Relaxed structures: BaY2O2

In BaY2O2, every O atom was replaced by N or S. Each began in the structure of BaY2O2, and the atoms and the lattice relaxed within its symmetry.

BaY2O2 (I4/mmm), relaxed in PBEsol (Quantum ESPRESSO):
{"group": "I4/mmm", "cell": {"a": 3.943, "c": 17.94}, "sites": [["Ba", "2a", 0, 0, 0], ["O", "4d", 0, 0.5, 0.25], ["Y", "4e", 0, 0, 0.3071]]}

BaY2O2 (I4/mmm), relaxed in LDA (SIESTA):
{"group": "I4/mmm", "cell": {"a": 3.894, "c": 17.356}, "sites": [["Ba", "2a", 0, 0, 0], ["O", "4d", 0, 0.5, 0.25], ["Y", "4e", 0, 0, 0.3097]]}

BaY2N2 (I4/mmm), unstable to distortion according to a learned potential, relaxed in PBEsol (Quantum ESPRESSO):
{"group": "I4/mmm", "cell": {"a": 4.386, "c": 11.308}, "sites": [["Ba", "2a", 0, 0, 0], ["N", "4d", 0, 0.5, 0.25], ["Y", "4e", 0, 0, 0.3117]]}

BaY2N2 (I4/mmm), unstable to distortion according to a learned potential, relaxed in LDA (SIESTA):
{"group": "I4/mmm", "cell": {"a": 4.356, "c": 11.02}, "sites": [["Ba", "2a", 0, 0, 0], ["N", "4d", 0, 0.5, 0.25], ["Y", "4e", 0, 0, 0.3138]]}

BaY2S2 (I4/mmm), unstable to distortion according to a learned potential, relaxed in PBEsol (Quantum ESPRESSO):
{"group": "I4/mmm", "cell": {"a": 5.023, "c": 11.017}, "sites": [["Ba", "2a", 0, 0, 0], ["S", "4d", 0, 0.5, 0.25], ["Y", "4e", 0, 0, 0.3413]]}

BaY2S2 (I4/mmm), unstable to distortion according to a learned potential, relaxed in LDA (SIESTA):
{"group": "I4/mmm", "cell": {"a": 4.995, "c": 10.764}, "sites": [["Ba", "2a", 0, 0, 0], ["S", "4d", 0, 0.5, 0.25], ["Y", "4e", 0, 0, 0.3414]]}

BaY2N2 (I4/mmm), held on the lattice of BaY2O2, relaxed in r2SCAN (VASP):
{"group": "I4/mmm", "cell": {"a": 3.979, "c": 18.384}, "sites": [["Ba", "2a", 0, 0, 0], ["N", "4d", 0, 0.5, 0.25], ["Y", "4e", 0, 0, 0.3012]]}

BaY2N2 (I4/mmm), held on the lattice of BaY2O2, relaxed in PBEsol (Quantum ESPRESSO):
{"group": "I4/mmm", "cell": {"a": 3.943, "c": 17.94}, "sites": [["Ba", "2a", 0, 0, 0], ["N", "4d", 0, 0.5, 0.25], ["Y", "4e", 0, 0, 0.3029]]}

BaY2N2 (I4/mmm), held on the lattice of BaY2O2, relaxed in LDA (SIESTA):
{"group": "I4/mmm", "cell": {"a": 3.894, "c": 17.356}, "sites": [["Ba", "2a", 0, 0, 0], ["N", "4d", 0, 0.5, 0.25], ["Y", "4e", 0, 0, 0.3059]]}
